Relaxed structures: Sn6GeSi9

A uniaxial stress strained Sn6GeSi9 along [11-20]. Positive strain is tensile. Indices refer to the conventional cell of the ordered crystal (R3m). The atoms and the rest of the lattice relaxed, so that the only stress is the imposed one.

Sn6GeSi9 (R3m), relaxed in PBEsol (CP2K):
{"group": "R3m", "cell": {"a": 4.188, "c": 82.221}, "sites": [["Ge", "3a", 0, 0, 0.8096], ["Si", "3a", 0, 0, 0.1516], ["Si", "3a", 0, 0, 0.1803], ["Si", "3a", 0, 0, 0.2876], ["Si", "3a", 0, 0, 0.3163], ["Si", "3a", 0, 0, 0.41], ["Si", "3a", 0, 0, 0.4387], ["Si", "3a", 0, 0, 0.6576], ["Si", "3a", 0, 0, 0.6862], ["Si", "3a", 0, 0, 0.78], ["Sn", "3a", 0, 0, 0.0307], ["Sn", "3a", 0, 0, 0.0655], ["Sn", "3a", 0, 0, 0.5247], ["Sn", "3a", 0, 0, 0.5594], ["Sn", "3a", 0, 0, 0.9085], ["Sn", "3a", 0, 0, 0.9432]]}

Sn6GeSi9 (R3m), -0.5% uniaxial strain along [11-20], relaxed in PBE (VASP):
{"group": "Cm", "cell": {"a": 7.268, "b": 4.169, "c": 27.588, "beta": 95.13}, "sites": [["Ge", "2a", 0.3096, 0.5, 0.4291], ["Si", "2a", 0.1515, 0, 0.4555], ["Si", "2a", 0.1576, 0.5, 0.9728], ["Si", "2a", 0.1807, 0, 0.5414], ["Si", "2a", 0.1866, 0.5, 0.0588], ["Si", "2a", 0.28, 0.5, 0.3404], ["Si", "2a", 0.2874, 0, 0.8623], ["Si", "2a", 0.3164, 0, 0.9484], ["Si", "2a", 0.4096, 0, 0.2297], ["Si", "2a", 0.4386, 0, 0.3157], ["Sn", "2a", 0.0246, 0.5, 0.5747], ["Sn", "2a", 0.0305, 0, 0.0923], ["Sn", "2a", 0.0596, 0.5, 0.6783], ["Sn", "2a", 0.0657, 0, 0.1962], ["Sn", "2a", 0.408, 0.5, 0.7255], ["Sn", "2a", 0.4436, 0.5, 0.829]]}

Sn6GeSi9 (R3m), -0.5% uniaxial strain along [11-20], relaxed in PBEsol (CP2K):
{"group": "Cm", "cell": {"a": 7.272, "b": 4.166, "c": 27.534, "beta": 95.18}, "sites": [["Ge", "2a", 0.31, 0.5, 0.4287], ["Si", "2a", 0.1513, 0, 0.4546], ["Si", "2a", 0.1574, 0.5, 0.9729], ["Si", "2a", 0.1804, 0, 0.5404], ["Si", "2a", 0.1866, 0.5, 0.0588], ["Si", "2a", 0.2798, 0.5, 0.3399], ["Si", "2a", 0.2874, 0, 0.8631], ["Si", "2a", 0.3166, 0, 0.9492], ["Si", "2a", 0.4098, 0, 0.2301], ["Si", "2a", 0.4391, 0, 0.3161], ["Sn", "2a", 0.0242, 0.5, 0.5738], ["Sn", "2a", 0.0305, 0, 0.0924], ["Sn", "2a", 0.0599, 0.5, 0.6779], ["Sn", "2a", 0.0659, 0, 0.1967], ["Sn", "2a", 0.4074, 0.5, 0.7257], ["Sn", "2a", 0.4436, 0.5, 0.8298]]}

Sn6GeSi9 (R3m), -1% uniaxial strain along [11-20], relaxed in PBE (VASP):
{"group": "Cm", "cell": {"a": 7.279, "b": 4.148, "c": 27.616, "beta": 95.22}, "sites": [["Ge", "2a", 0.3098, 0.5, 0.429], ["Si", "2a", 0.1513, 0, 0.4553], ["Si", "2a", 0.1576, 0.5, 0.9729], ["Si", "2a", 0.1808, 0, 0.5412], ["Si", "2a", 0.1868, 0.5, 0.0588], ["Si", "2a", 0.2799, 0.5, 0.3403], ["Si", "2a", 0.2874, 0, 0.8625], ["Si", "2a", 0.3166, 0, 0.9485], ["Si", "2a", 0.4094, 0, 0.2298], ["Si", "2a", 0.4388, 0, 0.3157], ["Sn", "2a", 0.0242, 0.5, 0.5746], ["Sn", "2a", 0.0302, 0, 0.0924], ["Sn", "2a", 0.0598, 0.5, 0.6781], ["Sn", "2a", 0.0659, 0, 0.1962], ["Sn", "2a", 0.4073, 0.5, 0.7256], ["Sn", "2a", 0.4441, 0.5, 0.8291]]}

Sn6GeSi9 (R3m), -1% uniaxial strain along [11-20], relaxed in PBEsol (CP2K):
{"group": "Cm", "cell": {"a": 7.287, "b": 4.146, "c": 27.559, "beta": 95.31}, "sites": [["Ge", "2a", 0.3105, 0.5, 0.4285], ["Si", "2a", 0.1512, 0, 0.4542], ["Si", "2a", 0.157, 0.5, 0.973], ["Si", "2a", 0.1808, 0, 0.5399], ["Si", "2a", 0.1868, 0.5, 0.0589], ["Si", "2a", 0.2798, 0.5, 0.3397], ["Si", "2a", 0.2872, 0, 0.8636], ["Si", "2a", 0.3167, 0, 0.9496], ["Si", "2a", 0.4095, 0, 0.2302], ["Si", "2a", 0.4396, 0, 0.3161], ["Sn", "2a", 0.024, 0.5, 0.5733], ["Sn", "2a", 0.0301, 0, 0.0925], ["Sn", "2a", 0.0603, 0.5, 0.6775], ["Sn", "2a", 0.0662, 0, 0.1968], ["Sn", "2a", 0.4064, 0.5, 0.7261], ["Sn", "2a", 0.444, 0.5, 0.8302]]}

Sn6GeSi9 (R3m), -1.5% uniaxial strain along [11-20], relaxed in PBE (VASP):
{"group": "Cm", "cell": {"a": 7.292, "b": 4.127, "c": 27.647, "beta": 95.31}, "sites": [["Ge", "2a", 0.3101, 0.5, 0.4288], ["Si", "2a", 0.151, 0, 0.455], ["Si", "2a", 0.1575, 0.5, 0.973], ["Si", "2a", 0.1809, 0, 0.5408], ["Si", "2a", 0.1872, 0.5, 0.0588], ["Si", "2a", 0.2798, 0.5, 0.3402], ["Si", "2a", 0.2876, 0, 0.8629], ["Si", "2a", 0.317, 0, 0.9488], ["Si", "2a", 0.4091, 0, 0.2299], ["Si", "2a", 0.4391, 0, 0.3157], ["Sn", "2a", 0.0236, 0.5, 0.5742], ["Sn", "2a", 0.03, 0, 0.0925], ["Sn", "2a", 0.0599, 0.5, 0.6777], ["Sn", "2a", 0.0662, 0, 0.1963], ["Sn", "2a", 0.4062, 0.5, 0.726], ["Sn", "2a", 0.4449, 0.5, 0.8294]]}

Sn6GeSi9 (R3m), -1.5% uniaxial strain along [11-20], relaxed in PBEsol (CP2K):
{"group": "Cm", "cell": {"a": 7.298, "b": 4.125, "c": 27.586, "beta": 95.4}, "sites": [["Ge", "2a", 0.3106, 0.5, 0.4284], ["Si", "2a", 0.151, 0, 0.4541], ["Si", "2a", 0.1569, 0.5, 0.9731], ["Si", "2a", 0.181, 0, 0.5398], ["Si", "2a", 0.187, 0.5, 0.0588], ["Si", "2a", 0.2798, 0.5, 0.3397], ["Si", "2a", 0.2871, 0, 0.8637], ["Si", "2a", 0.317, 0, 0.9496], ["Si", "2a", 0.4093, 0, 0.2303], ["Si", "2a", 0.4398, 0, 0.3161], ["Sn", "2a", 0.0236, 0.5, 0.5733], ["Sn", "2a", 0.0299, 0, 0.0926], ["Sn", "2a", 0.0604, 0.5, 0.6773], ["Sn", "2a", 0.0665, 0, 0.1967], ["Sn", "2a", 0.4058, 0.5, 0.7263], ["Sn", "2a", 0.4445, 0.5, 0.8303]]}

Sn6GeSi9 (R3m), -1.5% uniaxial strain along [11-20], other dimensions held, relaxed in PBE (VASP):
{"group": "Cm", "cell": {"a": 7.257, "b": 4.127, "c": 27.564, "beta": 95.03}, "sites": [["Ge", "2a", 0.3096, 0.5, 0.4289], ["Si", "2a", 0.1506, 0, 0.4551], ["Si", "2a", 0.1578, 0.5, 0.9729], ["Si", "2a", 0.1799, 0, 0.5409], ["Si", "2a", 0.1869, 0.5, 0.0588], ["Si", "2a", 0.2797, 0.5, 0.3403], ["Si", "2a", 0.2882, 0, 0.8627], ["Si", "2a", 0.3172, 0, 0.9487], ["Si", "2a", 0.4096, 0, 0.2299], ["Si", "2a", 0.439, 0, 0.3158], ["Sn", "2a", 0.0228, 0.5, 0.5744], ["Sn", "2a", 0.0298, 0, 0.0925], ["Sn", "2a", 0.0601, 0.5, 0.6778], ["Sn", "2a", 0.0666, 0, 0.1962], ["Sn", "2a", 0.4067, 0.5, 0.7259], ["Sn", "2a", 0.4454, 0.5, 0.8292]]}

Sn6GeSi9 (R3m), -1.5% uniaxial strain along [11-20], other dimensions held, relaxed in PBEsol (CP2K):
{"group": "Cm", "cell": {"a": 7.253, "b": 4.125, "c": 27.514, "beta": 95.04}, "sites": [["Ge", "2a", 0.3097, 0.5, 0.4284], ["Si", "2a", 0.1501, 0, 0.4541], ["Si", "2a", 0.1577, 0.5, 0.9731], ["Si", "2a", 0.1793, 0, 0.5397], ["Si", "2a", 0.1871, 0.5, 0.0588], ["Si", "2a", 0.2795, 0.5, 0.3397], ["Si", "2a", 0.2886, 0, 0.8637], ["Si", "2a", 0.3177, 0, 0.9496], ["Si", "2a", 0.4099, 0, 0.2303], ["Si", "2a", 0.4395, 0, 0.3161], ["Sn", "2a", 0.022, 0.5, 0.5733], ["Sn", "2a", 0.0301, 0, 0.0927], ["Sn", "2a", 0.0602, 0.5, 0.6772], ["Sn", "2a", 0.067, 0, 0.1967], ["Sn", "2a", 0.4057, 0.5, 0.7263], ["Sn", "2a", 0.4459, 0.5, 0.8302]]}
